Relaxed structures: Ga6AlP2As5

In Ga6AlP2As5, one P atom in 6 (next to 1 Al and 3 Ga) was replaced by Si, Se or Sb. All runs used one cell of 42 atoms, in which the atoms and the lattice relaxed.

Ga6AlP2As5 (Cm), relaxed in r2SCAN+rVV10:
{"group": "Cm", "cell": {"a": 17.222, "b": 3.952, "c": 9.677, "beta": 111.97}, "sites": [["Al", "2a", 0.2142, 0.5, 0.1518], ["As", "2a", 0.0031, 0, 0.2508], ["As", "2a", 0.0724, 0.5, 0.9618], ["As", "2a", 0.2848, 0, 0.1095], ["As", "2a", 0.3542, 0.5, 0.8199], ["As", "2a", 0.4287, 0, 0.5351], ["Ga", "2a", 0.0743, 0.5, 0.7104], ["Ga", "2a", 0.1471, 0, 0.4343], ["Ga", "2a", 0.2807, 0, 0.854], ["Ga", "2a", 0.3548, 0.5, 0.5685], ["Ga", "2a", 0.4298, 0, 0.2845], ["Ga", "2a", 0.499, 0.5, 0.9961], ["P", "2a", 0.1424, 0, 0.6759], ["P", "2a", 0.2145, 0.5, 0.3972]]}

Si substituting for P (next to 1 Al and 3 Ga) in Ga6AlP2As5 (Cm), 1 in 6, relaxed in r2SCAN:
42
Lattice="-3.6383 0 9.0144 8.6542 -5.9553 0.0054 8.6542 5.9553 0.0054" pbc="T T T"
Ga 8.664 -1.985 0.01
Ga 0.01 0.001 0.027
Ga 8.664 1.985 0.032
As 7.271 -3.967 0.333
As 7.271 -0.003 0.333
As 7.275 3.97 0.375
Ga 3.26 -1.985 1.318
Ga 11.906 0 1.341
Ga 3.251 1.986 1.336
As 10.502 -1.985 1.616
As 1.861 -0.003 1.634
As 10.515 1.988 1.639
Ga 6.309 -3.975 2.596
Ga 6.309 0.005 2.596
Ga 6.311 3.97 2.635
P 5.011 -1.985 2.916
P 13.667 0.008 2.923
P 5.013 1.977 2.918
Ga 9.602 -1.985 3.911
Ga 0.942 0.002 3.905
Ga 9.596 1.983 3.91
As 8.18 -3.97 4.176
As 8.18 0 4.176
As 8.194 3.97 4.212
Ga 4.043 -1.985 5.094
Ga 12.694 -0.006 5.11
Ga 4.04 1.991 5.105
Si 11.404 -1.985 5.447
P 2.757 -0.009 5.434
P 11.411 1.994 5.439
Ga 7.289 -3.966 6.453
Ga 7.289 -0.004 6.453
Ga 7.261 3.97 6.469
As 5.884 -1.985 6.733
As 14.541 0.016 6.757
As 5.886 1.969 6.752
Al 1.863 0.003 7.642
Al 10.518 1.982 7.647
Al 10.514 -1.985 7.704
As 0.488 -1.985 8.033
As 9.135 0.003 8.056
As 0.481 1.982 8.05

Si substituting for P (next to 1 Al and 3 Ga) in Ga6AlP2As5 (Cm), 1 in 6, relaxed in PBEsol:
42
Lattice="-3.6317 0 9.0008 8.6384 -5.9452 0.0054 8.6384 5.9452 0.0054" pbc="T T T"
Ga 8.65 -1.982 0.008
Ga 0.01 0 0.028
Ga 8.649 1.982 0.033
As 7.257 -3.96 0.335
As 7.257 -0.004 0.335
As 7.262 3.963 0.38
Ga 3.258 -1.982 1.318
Ga 11.887 -0.001 1.342
Ga 3.248 1.982 1.337
As 10.483 -1.982 1.614
As 1.859 -0.003 1.633
As 10.497 1.985 1.638
Ga 6.294 -3.969 2.592
Ga 6.294 0.005 2.592
Ga 6.297 3.963 2.636
P 5.004 -1.982 2.913
P 13.644 0.008 2.922
P 5.005 1.974 2.916
Ga 9.583 -1.982 3.904
Ga 0.939 0.002 3.9
Ga 9.577 1.979 3.905
As 8.165 -3.962 4.169
As 8.165 -0.001 4.169
As 8.178 3.963 4.21
Ga 4.033 -1.982 5.083
Ga 12.67 -0.004 5.098
Ga 4.031 1.985 5.093
Si 11.386 -1.982 5.435
P 2.755 -0.008 5.419
P 11.393 1.99 5.425
Ga 7.276 -3.959 6.445
Ga 7.276 -0.004 6.445
Ga 7.244 3.963 6.463
As 5.869 -1.982 6.719
As 14.509 0.018 6.745
As 5.87 1.964 6.74
Al 1.863 0.004 7.624
Al 10.501 1.978 7.629
Al 10.5 -1.982 7.688
As 0.486 -1.982 8.022
As 9.117 0.002 8.047
As 0.479 1.98 8.041

Si substituting for P (next to 1 Al and 3 Ga) in Ga6AlP2As5 (Cm), 1 in 6, relaxed in r2SCAN+rVV10:
42
Lattice="-3.6262 0 8.9828 8.628 -5.9361 0.0064 8.628 5.9361 0.0064" pbc="T T T"
Ga 8.639 -1.979 0.012
Ga 0.011 0.001 0.027
Ga 8.639 1.978 0.034
As 7.25 -3.954 0.333
As 7.25 -0.003 0.333
As 7.255 3.957 0.375
Ga 3.251 -1.979 1.314
Ga 11.869 -0.001 1.34
Ga 3.241 1.98 1.333
As 10.47 -1.979 1.612
As 1.856 -0.003 1.628
As 10.484 1.982 1.635
Ga 6.29 -3.962 2.587
Ga 6.29 0.005 2.587
Ga 6.293 3.957 2.628
P 4.997 -1.979 2.906
P 13.627 0.007 2.914
P 4.999 1.971 2.908
Ga 9.57 -1.979 3.9
Ga 0.938 0.003 3.891
Ga 9.566 1.976 3.898
As 8.155 -3.957 4.162
As 8.155 0 4.162
As 8.169 3.957 4.199
Ga 4.031 -1.979 5.076
Ga 12.658 -0.005 5.094
Ga 4.03 1.983 5.087
Si 11.371 -1.979 5.426
P 2.75 -0.009 5.413
P 11.378 1.987 5.419
Ga 7.267 -3.953 6.433
Ga 7.267 -0.004 6.433
Ga 7.238 3.957 6.449
As 5.866 -1.979 6.709
As 14.496 0.017 6.735
As 5.868 1.962 6.728
Al 1.859 0.003 7.615
Al 10.487 1.975 7.622
Al 10.483 -1.979 7.679
As 0.486 -1.979 8.005
As 9.107 0.003 8.03
As 0.479 1.976 8.023

Se substituting for P (next to 1 Al and 3 Ga) in Ga6AlP2As5 (Cm), 1 in 6, relaxed in r2SCAN:
42
Lattice="-3.6419 0 9.0427 8.6625 -5.989 0.0053 8.6625 5.989 0.0053" pbc="T T T"
Ga 8.658 -5.979 0.047
Ga 8.662 -1.996 0.025
Ga 8.658 1.986 0.047
As 7.27 -3.986 0.346
As 7.27 -0.006 0.346
As 7.284 3.993 0.364
Ga 3.273 -1.996 1.319
Ga 11.921 0.012 1.334
Ga 3.259 1.984 1.328
As 10.541 -1.996 1.616
As 1.871 -0.008 1.627
As 10.533 2.004 1.633
Ga 6.31 -3.988 2.613
Ga 6.31 -0.004 2.613
Ga 6.322 3.993 2.637
P 5.014 -1.996 2.933
P 13.679 0.002 2.929
P 5.017 1.995 2.923
Ga 9.473 -1.996 3.802
Ga 0.949 -0.004 3.892
Ga 9.612 2.001 3.897
As 8.185 -4.017 4.212
As 8.185 0.025 4.212
As 8.211 3.993 4.21
Ga 4.052 -1.996 5.112
Ga 12.8 0.157 5.117
Ga 4.138 1.84 5.112
Se 11.412 -1.996 5.468
P 2.736 -0.026 5.462
P 11.399 2.022 5.467
Ga 7.276 -3.98 6.483
Ga 7.276 -0.012 6.483
Ga 7.282 3.993 6.466
As 5.878 -1.996 6.771
As 14.563 0.005 6.803
As 5.901 1.992 6.797
Al 1.868 -0.007 7.681
Al 10.531 2.004 7.686
Al 10.492 -1.996 7.784
As 0.487 -1.996 8.051
As 9.151 0.011 8.067
As 0.489 1.985 8.062

Se substituting for P (next to 1 Al and 3 Ga) in Ga6AlP2As5 (Cm), 1 in 6, relaxed in PBEsol:
42
Lattice="-3.6411 0 9.0381 8.6546 -5.9744 0.0028 8.6546 5.9744 0.0028" pbc="T T T"
Ga 8.654 -1.991 0.028
Ga -0.004 0.011 0.045
Ga 8.65 1.981 0.048
As 7.262 -3.977 0.349
As 7.262 -0.006 0.349
As 7.277 3.983 0.367
Ga 3.275 -1.991 1.319
Ga 11.916 0.013 1.328
Ga 3.261 1.978 1.325
As 10.536 -1.991 1.609
As 1.871 -0.008 1.626
As 10.526 1.999 1.629
Ga 6.302 -3.978 2.612
Ga 6.302 -0.005 2.612
Ga 6.316 3.983 2.636
P 5.009 -1.991 2.932
P 13.668 0.001 2.922
P 5.013 1.99 2.919
Ga 9.467 -1.991 3.796
Ga 0.947 -0.005 3.887
Ga 9.601 1.996 3.89
As 8.174 -4.01 4.209
As 8.174 0.027 4.209
As 8.201 3.983 4.207
Ga 4.047 -1.991 5.105
Ga 12.789 0.151 5.107
Ga 4.134 1.84 5.105
Se 11.403 -1.991 5.454
P 2.731 -0.028 5.452
P 11.385 2.019 5.455
Ga 7.263 -3.97 6.477
Ga 7.263 -0.013 6.477
Ga 7.274 3.983 6.461
As 5.863 -1.991 6.769
As 14.545 0.002 6.798
As 5.89 1.99 6.796
Al 1.869 -0.009 7.671
Al 10.523 2.001 7.674
Al 10.483 -1.991 7.772
As 0.483 -1.991 8.048
As 9.137 0.015 8.056
As 0.483 1.977 8.053

Se substituting for P (next to 1 Al and 3 Ga) in Ga6AlP2As5 (Cm), 1 in 6, relaxed in r2SCAN+rVV10:
42
Lattice="-3.6264 0 9.0033 8.6221 -5.9739 0.0038 8.6221 5.9739 0.0038" pbc="T T T"
Ga 8.621 -1.991 0.026
Ga -0.003 0.01 0.043
Ga 8.619 1.981 0.046
As 7.239 -3.976 0.346
As 7.239 -0.006 0.346
As 7.252 3.983 0.362
Ga 3.257 -1.991 1.313
Ga 11.866 0.011 1.326
Ga 3.244 1.98 1.322
As 10.494 -1.991 1.608
As 1.864 -0.008 1.62
As 10.486 1.999 1.623
Ga 6.281 -3.978 2.604
Ga 6.281 -0.005 2.604
Ga 6.291 3.983 2.623
P 4.994 -1.991 2.92
P 13.619 0.001 2.913
P 4.997 1.991 2.91
Ga 9.427 -1.991 3.783
Ga 0.942 -0.004 3.874
Ga 9.565 1.996 3.878
As 8.149 -4.007 4.194
As 8.149 0.025 4.194
As 8.172 3.983 4.189
Ga 4.029 -1.991 5.088
Ga 12.736 0.157 5.091
Ga 4.114 1.834 5.087
Se 11.361 -1.991 5.436
P 2.724 -0.026 5.435
P 11.346 2.017 5.439
Ga 7.244 3.983 6.437
Ga 7.237 -3.971 6.454
Ga 7.237 -0.011 6.454
As 5.848 -1.991 6.74
As 14.492 0.004 6.77
As 5.87 1.987 6.766
Al 1.858 -0.007 7.646
Al 10.441 -1.991 7.745
Al 10.48 1.998 7.65
As 0.482 -1.991 8.016
As 9.106 0.011 8.029
As 0.484 1.981 8.026

Sb substituting for P (next to 1 Al and 3 Ga) in Ga6AlP2As5 (Cm), 1 in 6, relaxed in r2SCAN:
42
Lattice="-3.658 0 9.0559 8.688 -5.9818 0.0001 8.688 5.9818 0.0001" pbc="T T T"
Ga 0.002 0.01 0.033
Ga 8.69 1.984 0.033
As 7.304 -3.975 0.322
As 7.304 -0.013 0.322
As 7.322 3.988 0.412
Ga 3.273 -1.994 1.32
Ga 11.928 0.018 1.347
Ga 3.24 1.976 1.347
As 10.538 -1.994 1.576
As 1.858 -0.014 1.643
As 10.546 2.008 1.643
Ga 6.329 -3.99 2.58
Ga 6.329 0.002 2.58
Ga 6.349 3.988 2.664
P 5.026 -1.994 2.917
P 13.727 0.018 2.904
P 5.039 1.976 2.904
Ga 9.487 -1.994 3.777
Ga 0.94 -0.003 3.911
Ga 9.628 1.997 3.912
As 8.184 -4.013 4.186
As 8.184 0.025 4.186
As 8.227 3.988 4.245
Ga 4.059 -1.994 5.101
Ga 12.854 0.146 5.102
Ga 4.166 1.848 5.102
Sb 11.436 -1.994 5.473
P 2.755 -0.035 5.459
P 11.443 2.029 5.459
Ga 7.323 -3.971 6.485
Ga 7.324 -0.017 6.485
Ga 7.294 3.988 6.497
As 5.906 -1.994 6.741
As 5.937 -5.954 6.802
As 5.937 1.966 6.802
Al 1.87 -0.002 7.682
Al 10.558 1.996 7.683
Al 10.49 -1.994 7.898
As 0.488 -1.994 8.07
As 9.157 0.025 8.113
As 0.469 1.969 8.113
Ga 5.042 -1.994 9.026

Sb substituting for P (next to 1 Al and 3 Ga) in Ga6AlP2As5 (Cm), 1 in 6, relaxed in PBEsol:
42
Lattice="-3.652 0 9.0412 8.6736 -5.9721 0.0001 8.6736 5.9721 0.0001" pbc="T T T"
Ga 0.002 0.011 0.034
Ga 8.675 1.98 0.034
As 7.293 -3.967 0.324
As 7.293 -0.014 0.324
As 7.313 3.981 0.418
Ga 3.272 -1.991 1.319
Ga 11.911 0.018 1.349
Ga 3.237 1.972 1.349
As 10.523 -1.991 1.572
As 1.857 -0.016 1.641
As 10.531 2.007 1.641
Ga 6.315 -3.983 2.578
Ga 6.315 0.002 2.578
Ga 6.336 3.981 2.664
P 5.02 -1.991 2.914
P 13.706 0.017 2.899
P 5.032 1.974 2.899
Ga 9.468 -1.991 3.768
Ga 0.938 -0.004 3.905
Ga 9.611 1.994 3.905
As 8.169 -4.008 4.18
As 8.169 0.026 4.18
As 8.214 3.981 4.242
Ga 4.049 -1.991 5.088
Ga 12.832 0.147 5.091
Ga 4.158 1.844 5.091
P 2.752 -0.034 5.444
P 11.426 2.025 5.444
Sb 11.417 -1.991 5.461
Ga 7.311 -3.964 6.475
Ga 7.311 -0.018 6.475
Ga 7.279 3.981 6.489
As 5.891 -1.991 6.726
As 5.924 -5.943 6.791
As 5.924 1.962 6.791
Al 1.87 -0.002 7.664
Al 10.544 1.993 7.664
Al 10.476 -1.991 7.886
As 0.486 -1.991 8.057
As 9.14 0.026 8.101
As 0.467 1.965 8.101
Ga 5.035 -1.991 9.009

Sb substituting for P (next to 1 Al and 3 Ga) in Ga6AlP2As5 (Cm), 1 in 6, relaxed in r2SCAN+rVV10:
42
Lattice="-3.6459 0 9.026 8.6594 -5.962 0.0001 8.6594 5.962 0.0001" pbc="T T T"
Ga 0.002 0.01 0.034
Ga 8.662 1.977 0.034
As 7.281 -3.961 0.321
As 7.281 -0.013 0.321
As 7.3 3.975 0.413
Ga 3.262 -1.987 1.315
Ga 11.888 0.018 1.344
Ga 3.229 1.97 1.344
As 10.503 -1.987 1.57
As 1.852 -0.015 1.638
As 10.512 2.002 1.638
Ga 6.308 -3.976 2.571
Ga 6.308 0.002 2.571
Ga 6.328 3.975 2.657
P 5.011 -1.987 2.907
P 13.683 0.018 2.894
P 5.024 1.97 2.894
Ga 9.454 -1.987 3.763
Ga 0.936 -0.003 3.898
Ga 9.595 1.991 3.898
As 8.157 -4 4.172
As 8.157 0.026 4.172
As 8.2 3.975 4.233
Ga 4.045 -1.987 5.082
Ga 12.812 0.146 5.085
Ga 4.153 1.841 5.085
P 2.746 -0.034 5.439
P 11.406 2.022 5.439
Sb 11.399 -1.987 5.454
Ga 7.299 -3.958 6.464
Ga 7.299 -0.017 6.464
Ga 7.268 3.975 6.477
As 5.885 -1.987 6.717
As 5.917 -5.934 6.78
As 5.917 1.959 6.78
Al 1.864 -0.002 7.656
Al 10.523 1.989 7.657
Al 10.457 -1.987 7.873
As 0.485 -1.987 8.044
As 9.125 0.025 8.087
As 0.466 1.962 8.087
Ga 5.027 -1.987 8.994
